Relaxed structures: MnFePtCo

A uniaxial stress strained MnFePtCo along [001]. Positive strain is tensile. The atoms and the rest of the lattice relaxed, so that the only stress is the imposed one.

MnFePtCo (P4mm), spin-polarized, relaxed in PBEsol (VASP):
{"group": "P4mm", "cell": {"a": 2.833, "c": 6.273}, "sites": [["Co", "1b", 0.5, 0.5, 0.7431], ["Fe", "1a", 0, 0, 0.5279], ["Mn", "1a", 0, 0, 0.9759], ["Pt", "1b", 0.5, 0.5, 0.2531]]}

MnFePtCo (P4mm), -1.5% uniaxial strain along [001], spin-polarized, relaxed in PBEsol (VASP):
{"group": "P4mm", "cell": {"a": 2.851, "c": 6.193}, "sites": [["Co", "1b", 0.5, 0.5, 0.7434], ["Fe", "1a", 0, 0, 0.5277], ["Mn", "1a", 0, 0, 0.9761], ["Pt", "1b", 0.5, 0.5, 0.2528]]}

MnFePtCo (P4mm), -3% uniaxial strain along [001], spin-polarized, relaxed in PBEsol (VASP):
{"group": "P4mm", "cell": {"a": 2.872, "c": 6.098}, "sites": [["Co", "1b", 0.5, 0.5, 0.7436], ["Fe", "1a", 0, 0, 0.5275], ["Mn", "1a", 0, 0, 0.9764], ["Pt", "1b", 0.5, 0.5, 0.2525]]}

MnFePtCo (P4mm), -4.5% uniaxial strain along [001], spin-polarized, relaxed in PBEsol (VASP):
{"group": "P4mm", "cell": {"a": 2.893, "c": 6.004}, "sites": [["Co", "1b", 0.5, 0.5, 0.7437], ["Fe", "1a", 0, 0, 0.5271], ["Mn", "1a", 0, 0, 0.9769], ["Pt", "1b", 0.5, 0.5, 0.2523]]}

MnFePtCo (P4mm), -4.5% uniaxial strain along [001], other dimensions held, spin-polarized, relaxed in PBEsol (VASP):
{"group": "P4mm", "cell": {"a": 2.829, "c": 6.004}, "sites": [["Co", "1b", 0.5, 0.5, 0.7446], ["Fe", "1a", 0, 0, 0.5281], ["Mn", "1a", 0, 0, 0.9754], ["Pt", "1b", 0.5, 0.5, 0.2519]]}
